Computed properties of MnPd4 (I4/m)

The starting structure is a calculated one, made by putting other elements into a structure from the Materials Project or the Crystallography Open Database and relaxing it with the learned potential PET-OMat.

r2SCAN: meta-GGA DFT (our DFT code), gave the structure
HSE06: hybrid DFT (our DFT code), at the r2SCAN geometry
PBEsol: plane-wave DFT (our DFT code), relaxed for itself
PET-OMat-S: machine-learned potential, relaxed for itself

Computing times, on virtual CPUs of a shared AMD EPYC server
Method | k-points | One run
r2SCAN (our DFT code) | 11×11×11 | 69 s on 2 CPUs
r2SCAN (VASP) | 11×11×11 | not given
PBEsol (our DFT code) | 11×11×11 | 79 s on 1 CPU
r2SCAN+SOC (VASP) | 11×11×11 | not given
r2SCAN (our DFT code, second run) | 11×11×11 | 87 s on 1 CPU
HSE06 (our DFT code) | 10×10×10 | 48 s on 16 CPUs
PET-OMat-S | n/a | under 1 s on 1 CPU
PBEsol+DMFT (w2dynamics) | 10×10×10 | not given
One run is the wall time to compute the 5-atom cell from scratch, at fixed geometry with those k-points, plus any analysis of its bands, orbitals and charges, which differs between methods. DMFT's k-points and times are for primitive cells, which can have fewer atoms, and one run covers its bands and all the iterations of its loop.

r2SCAN tends to overstate a metal's moments. The formation energy's elemental references include antiferromagnetic fcc Mn. HSE06 tends to make a metal's bands too wide and its moments too large, so a GGA is often nearer to measurement. The density of states is a broadened average over interpolated bands, and can be 20% or more from the value at the Fermi level itself. Bulk MnPd4 was computed with parallel spins. At its relaxed geometry under PBEsol, the lower of two antiparallel starts ends about 90 meV per magnetic atom lower, so the moment, gap and stability given are not the ground state's.

data_MnPd4
_symmetry_space_group_name_H-M 'I4/m'
_symmetry_Int_Tables_number 87
_cell_length_a 6.158
_cell_length_b 6.158
_cell_length_c 3.945
_cell_angle_alpha 90
_cell_angle_beta 90
_cell_angle_gamma 90
loop_
_atom_site_label
_atom_site_fract_x
_atom_site_fract_y
_atom_site_fract_z
Mn1 0 0 0
Pd1 0.2001 0.398 0

Property | r2SCAN | HSE06 | PBEsol | PET-OMat-S
Formation energy (eV/atom) | −0.299 | n/a | −0.126 | −0.194
Spin moment per atom (μB) | 1.07 | 1.10 | 0.96 | n/a
Volume per atom (Å³) | 14.96 | n/a | 14.45 | 15.21
Bulk modulus (GPa) | n/a | n/a | 181 | 124
Density of states at E_F (states/eV per atom) | 0.77 | 0.38 | 1.14 | n/a
Shear modulus (GPa) | n/a | n/a | 58 | 48

It has no band gap in r2SCAN, and the states at the Fermi level are mainly Pd d. It has none in HSE06 either. Dynamical mean-field theory (PBEsol+DMFT in w2dynamics; U = 6 eV and J = 0.76 eV on Mn d; U = 5.1 eV and J = 0.7 eV on Pd d) describes the paramagnet at 600 K. Such results depend on U and J. The paramagnet is a metal whose carriers scatter off the localised d electrons of Mn, so no mass enhancement is given. It has unscreened d moments of up to 4.1 μB.

At 0 K, PBEsol finds no imaginary vibration at the zone centre.